Relaxed structures from a DFT study of Sn on In's site in InP (F-43m)

They can include metastable forms, forms that only their symmetry keeps from distorting, and reference structures, such as a clean host or a free molecule. Many lattices were held, and may come from another functional.

A supercell with the defect (31 In, 32 P and 1 Sn atoms, charge +1), relaxed in r2SCAN:
64
Lattice="0 11.8937 0 -11.8937 0 0 0 0 11.8937" pbc="T T T"
Sn -0.001 -0.001 0.001
In -2.983 2.981 0.028
In -5.948 5.945 0.001
In -0.001 5.946 0.001
In -8.913 8.91 0.027
In -5.948 11.893 0.001
P -10.425 1.469 1.467
P -4.467 1.488 1.486
P -7.439 4.455 1.485
P -1.486 4.469 1.486
P -10.406 7.427 1.486
P -4.453 7.441 1.485
P -7.426 10.408 1.486
P -1.467 10.427 1.467
In -2.984 0.026 2.983
In -5.951 2.976 2.979
In -0.028 2.982 2.983
In -8.917 5.944 2.979
In -2.979 5.949 2.979
In -11.869 8.91 2.983
In -5.946 8.915 2.979
In -8.913 11.867 2.983
P -7.439 1.487 4.453
P -1.486 1.488 4.466
P -10.407 4.455 4.453
P -4.46 4.462 4.46
P -7.432 7.434 4.46
P -1.485 7.441 4.453
P -10.406 10.408 4.466
P -4.453 10.409 4.453
In -8.917 2.977 5.945
In -5.948 5.945 5.948
In -0.001 5.945 5.948
In -8.917 8.915 5.95
In -2.979 8.915 5.945
In -5.948 11.892 5.948
In -0.001 11.892 5.948
In -2.978 2.977 5.95
P -10.406 1.488 7.425
P -4.453 1.487 7.439
P -7.432 4.462 7.432
P -1.485 4.455 7.439
P -10.407 7.441 7.438
P -4.46 7.434 7.432
P -7.439 10.409 7.439
P -1.486 10.408 7.425
In -8.913 0.026 8.912
In -11.868 2.981 8.913
In -5.945 2.977 8.917
In -8.917 5.949 8.917
In -2.978 5.944 8.917
In -5.95 8.915 8.917
In -0.028 8.911 8.912
In -2.983 11.867 8.913
P -7.425 1.488 10.405
P -1.467 1.469 10.425
P -10.406 4.469 10.405
P -4.453 4.455 10.407
P -7.438 7.441 10.406
P -1.486 7.428 10.406
P -10.425 10.427 10.424
P -4.467 10.408 10.405
In -8.913 2.982 11.868
In -2.984 8.911 11.868

A supercell with the defect (107 In, 108 P and 1 Sn atoms, charge +1), relaxed in r2SCAN:
216
Lattice="0 17.8406 0 -17.8406 0 0 0 0 17.8406" pbc="T T T"
In -11.879 0 0
In -5.962 -0.001 0.001
Sn -0.001 -0.001 0.001
In -8.92 2.977 0
In -2.983 2.982 0.029
In -11.898 5.943 -0.002
In -5.942 5.942 0
In 0 5.962 0
In -14.863 8.921 0
In -8.92 8.92 -0.001
In -2.977 8.92 0
In -11.898 11.898 0
In -5.943 11.898 -0.001
In -0.001 11.878 0.001
In -14.858 14.858 0.029
In -8.921 14.863 0
P -16.373 1.468 1.466
P -10.403 1.488 1.487
P -4.472 1.486 1.487
P -13.39 4.45 1.488
P -7.434 4.462 1.486
P -1.487 4.472 1.487
P -16.353 7.438 1.487
P -10.41 7.431 1.484
P -4.462 7.434 1.486
P -13.379 10.407 1.486
P -7.431 10.41 1.485
P -1.488 10.403 1.488
P -16.354 13.369 1.487
P -10.407 13.379 1.486
P -4.451 13.39 1.49
P -13.369 16.354 1.487
P -7.438 16.352 1.488
P -1.468 16.373 1.468
In -8.921 0 2.977
In -2.984 0.028 2.984
In -11.89 2.972 2.972
In -5.956 2.981 2.981
In -0.029 2.982 2.983
In -8.922 5.949 2.974
In -14.868 5.951 2.972
In -2.981 5.956 2.981
In -11.892 8.919 2.973
In -5.95 8.921 2.974
In 0 8.92 2.977
In -14.86 11.884 2.981
In -8.92 11.891 2.974
In -2.973 11.889 2.974
In -17.813 14.857 2.984
In -11.885 14.86 2.981
In -5.952 14.867 2.974
In -14.859 17.811 2.983
P -13.391 1.488 4.449
P -16.352 4.45 4.449
P -7.434 1.486 4.462
P -1.487 1.486 4.472
P -10.408 4.459 4.459
P -4.462 4.461 4.462
P -13.382 7.433 4.459
P -7.435 7.434 4.46
P -1.486 7.434 4.462
P -16.355 10.406 4.462
P -10.407 10.406 4.46
P -4.46 10.407 4.46
P -13.379 13.379 4.462
P -7.434 13.38 4.46
P -1.489 13.39 4.451
P -16.354 16.353 4.472
P -10.407 16.354 4.462
P -4.451 16.351 4.451
In -11.898 0 5.942
In -5.943 0.001 5.943
In -8.922 2.974 5.949
In -11.894 5.947 5.946
In -5.95 5.949 5.95
In 0 5.942 5.942
In -14.866 8.919 5.949
In -8.921 8.92 5.948
In -2.974 8.921 5.95
In -11.891 11.891 5.95
In -5.948 11.893 5.948
In 0.001 11.898 5.943
In -8.92 14.867 5.95
In -0.001 -0.001 5.962
In -14.869 2.972 5.95
In -2.981 2.981 5.956
In -14.86 14.86 5.956
In -2.973 14.867 5.952
P -16.353 1.488 7.437
P -10.41 1.485 7.43
P -4.462 1.486 7.434
P -13.381 4.459 7.432
P -7.434 4.46 7.434
P -1.486 4.462 7.434
P -16.356 7.431 7.43
P -10.408 7.433 7.433
P -4.46 7.434 7.435
P -13.381 10.406 7.434
P -7.434 10.407 7.434
P -1.485 10.41 7.431
P -16.355 13.379 7.434
P -10.407 13.381 7.435
P -4.46 13.38 7.434
P -13.379 16.355 7.434
P -7.431 16.356 7.431
P -1.488 16.352 7.438
In -14.863 0 8.92
In -8.92 0.001 8.92
In -2.977 0 8.921
In -11.891 2.975 8.918
In -5.949 2.974 8.922
In 0 2.977 8.92
In -14.866 5.95 8.918
In -8.92 5.949 8.92
In -2.974 5.949 8.922
In -11.892 8.921 8.92
In -5.948 8.92 8.921
In 0.001 8.92 8.92
In -14.866 11.892 8.922
In -8.921 11.892 8.921
In -2.974 11.891 8.92
In -11.892 14.867 8.922
In -5.95 14.867 8.92
In 0 14.863 8.921
P -13.378 1.487 10.405
P -7.43 1.485 10.41
P -1.487 1.488 10.403
P -16.354 4.463 10.405
P -10.406 4.461 10.406
P -4.459 4.459 10.408
P -13.38 7.435 10.406
P -7.433 7.433 10.408
P -1.484 7.431 10.41
P -16.356 10.411 10.41
P -10.408 10.408 10.408
P -4.46 10.406 10.407
P -13.382 13.382 10.408
P -7.435 13.381 10.407
P -1.486 13.379 10.407
P -16.353 16.353 10.403
P -10.41 16.356 10.41
P -4.462 16.354 10.407
In -11.898 0.002 11.898
In -5.942 0 11.898
In 0 0 11.879
In -14.859 2.982 11.883
In -8.918 2.975 11.891
In -2.972 2.972 11.89
In -5.946 5.947 11.894
In 0.002 5.943 11.898
In -11.89 5.95 11.89
In -14.866 8.923 11.891
In -8.92 8.921 11.892
In -2.974 8.919 11.892
In -11.894 11.894 11.894
In -5.95 11.891 11.891
In 0 11.898 11.898
In -14.869 14.869 11.89
In -8.922 14.867 11.892
In -2.981 14.86 11.885
P -16.353 1.488 13.368
P -10.405 1.487 13.378
P -4.449 1.488 13.391
P -13.378 4.462 13.378
P -7.432 4.459 13.381
P -1.488 4.45 13.39
P -16.354 7.435 13.378
P -10.406 7.435 13.38
P -4.459 7.433 13.382
P -13.381 10.409 13.381
P -7.434 10.406 13.381
P -1.486 10.407 13.379
P -16.352 13.392 13.391
P -10.408 13.382 13.381
P -4.462 13.379 13.379
P -13.39 16.353 13.39
P -7.434 16.355 13.379
P -1.487 16.354 13.369
In -14.857 0.03 14.857
In -8.92 0 14.863
In -17.811 2.983 14.857
In -11.883 2.982 14.859
In -5.95 2.972 14.869
In -8.918 5.95 14.866
In -14.859 5.957 14.859
In -2.972 5.951 14.868
In -11.891 8.923 14.866
In -5.949 8.919 14.866
In 0 8.921 14.863
In -14.869 11.89 14.869
In -8.922 11.892 14.866
In -2.981 11.884 14.86
In -11.89 14.869 14.868
In -5.956 14.86 14.86
In -0.029 14.858 14.858
In -2.983 17.811 14.858
P -13.368 1.488 16.353
P -7.437 1.488 16.353
P -1.466 1.468 16.373
P -4.449 4.45 16.352
P -16.353 4.473 16.353
P -10.405 4.463 16.354
P -13.378 7.435 16.354
P -7.43 7.431 16.356
P -1.487 7.438 16.353
P -16.353 10.404 16.353
P -10.41 10.411 16.356
P -4.462 10.406 16.355
P -13.391 13.391 16.352
P -7.434 13.379 16.355
P -1.487 13.369 16.354
P -16.373 16.375 16.373
P -10.403 16.353 16.353
P -4.472 16.353 16.354
In -14.857 2.983 17.811
In -2.984 14.857 17.813

A supercell with the defect (31 In, 32 P and 1 Sn atoms, charge +1), relaxed in HSE06 with r2SCAN's correction to the forces for the k-mesh:
64
Lattice="0 11.8446 0 -11.8446 0 0 0 0 11.8446" pbc="T T T"
In -5.923 -0.001 0.001
Sn 0 -0.001 0.001
In -2.971 2.97 0.028
In -5.923 5.921 0.001
In -0.001 5.922 0.001
In -8.875 8.873 0.027
P -10.38 1.465 1.463
P -4.449 1.482 1.48
P -7.409 4.437 1.479
P -1.48 4.451 1.48
P -10.363 7.396 1.48
P -4.435 7.41 1.479
P -7.395 10.365 1.48
P -1.463 10.382 1.463
In -2.971 0.027 2.971
In -5.926 2.965 2.966
In -0.028 2.971 2.971
In -8.88 5.919 2.966
In -2.967 5.925 2.967
In -11.819 8.874 2.971
In -5.921 8.879 2.966
In -8.875 11.818 2.971
P -7.408 1.481 4.435
P -1.48 1.483 4.448
P -10.364 4.437 4.435
P -4.442 4.443 4.442
P -7.401 7.403 4.442
P -1.479 7.41 4.435
P -10.363 10.365 4.448
P -4.435 10.366 4.434
In -0.001 -0.001 5.923
In -8.881 2.964 5.921
In -2.966 2.965 5.926
In -5.923 5.921 5.923
In -0.001 5.921 5.923
In -8.88 8.879 5.925
In -2.966 8.879 5.921
In -5.923 11.843 5.923
P -10.363 1.482 7.395
P -4.435 1.481 7.408
P -7.401 4.443 7.401
P -1.479 4.436 7.409
P -10.364 7.41 7.408
P -4.442 7.403 7.401
P -7.409 10.366 7.408
P -1.481 10.365 7.394
In -8.876 0.026 8.875
In -11.819 2.969 8.876
In -5.921 2.964 8.881
In -8.88 5.924 8.88
In -2.966 5.919 8.881
In -5.926 8.879 8.879
In -0.027 8.874 8.874
In -2.971 11.818 8.876
P -7.395 1.482 10.363
P -1.463 1.464 10.381
P -10.363 4.45 10.363
P -4.435 4.436 10.364
P -7.408 7.41 10.364
P -1.48 7.397 10.362
P -10.38 10.382 10.38
P -4.449 10.365 10.362
In -8.876 2.97 11.819
In -2.971 8.874 11.818

A supercell with the defect (31 In, 32 P and 1 Sn atoms, charge +1), relaxed in PBEsol with r2SCAN's correction to the forces for the k-mesh:
64
Lattice="0 11.8636 0 -11.8636 0 0 0 0 11.8636" pbc="T T T"
In -5.932 0 0
In -2.974 2.972 0.029
In -5.932 5.932 0
In 0 5.931 0
In -8.892 8.888 0.027
Sn -0.001 11.862 0.001
P -10.397 1.468 1.465
P -4.456 1.484 1.483
P -7.42 4.444 1.48
P -1.482 4.459 1.482
P -10.38 7.407 1.483
P -4.442 7.422 1.482
P -7.406 10.382 1.481
P -1.466 10.398 1.465
In -2.975 0.025 2.975
In -5.936 2.97 2.971
In -0.028 2.973 2.974
In -8.894 5.928 2.971
In -2.971 5.934 2.972
In -11.839 8.889 2.975
In -5.932 8.894 2.97
In -8.892 11.836 2.974
P -7.421 1.483 4.441
P -10.38 4.443 4.441
P -4.449 4.45 4.449
P -7.413 7.415 4.449
P -1.482 7.422 4.442
P -4.442 10.382 4.442
P -1.483 1.485 4.456
P -10.38 10.381 4.456
In -5.932 0.001 5.932
In 0 0 5.932
In -8.895 2.969 5.931
In -2.97 2.97 5.936
In -5.932 5.931 5.932
In 0 5.931 5.932
In -8.894 8.893 5.935
In -2.971 8.893 5.931
P -10.38 1.484 7.406
P -4.441 1.483 7.421
P -1.48 4.444 7.42
P -7.412 4.451 7.412
P -10.38 7.422 7.42
P -4.449 7.414 7.413
P -7.42 10.383 7.419
P -1.482 10.382 7.405
In -8.891 0.025 8.89
In -11.839 2.973 8.892
In -5.93 2.969 8.895
In -8.894 5.933 8.894
In -2.97 5.928 8.895
In -5.936 8.893 8.893
In -0.028 8.889 8.89
In -2.974 11.836 8.892
P -7.406 1.484 10.379
P -1.465 1.467 10.397
P -4.441 4.443 10.381
P -10.379 4.458 10.379
P -7.42 7.422 10.38
P -1.483 7.408 10.379
P -10.397 10.398 10.396
P -4.457 10.381 10.379
In -8.891 2.973 11.838
In -2.975 8.889 11.839
